Relaxed structures: Te

In pure Te, every Te atom was replaced by S or Se. Each began in the structure of Te, and the atoms and the lattice relaxed within its symmetry.

Te (C2/m), unstable to distortion according to a learned potential, relaxed in LAK (VASP):
{"group": "C2/m", "cell": {"a": 7.999, "b": 4.435, "c": 5.936, "beta": 91.7}, "sites": [["Te", "2a", 0, 0, 0], ["Te", "4i", 0.1952, 0.5, 0.6589]]}

S (C2/m), unstable to distortion according to a learned potential, relaxed in LDA (CP2K):
{"group": "C2/m", "cell": {"a": 6.133, "b": 3.471, "c": 4.62, "beta": 91.97}, "sites": [["S", "2a", 0, 0, 0], ["S", "4i", 0.1922, 0.5, 0.6576]]}
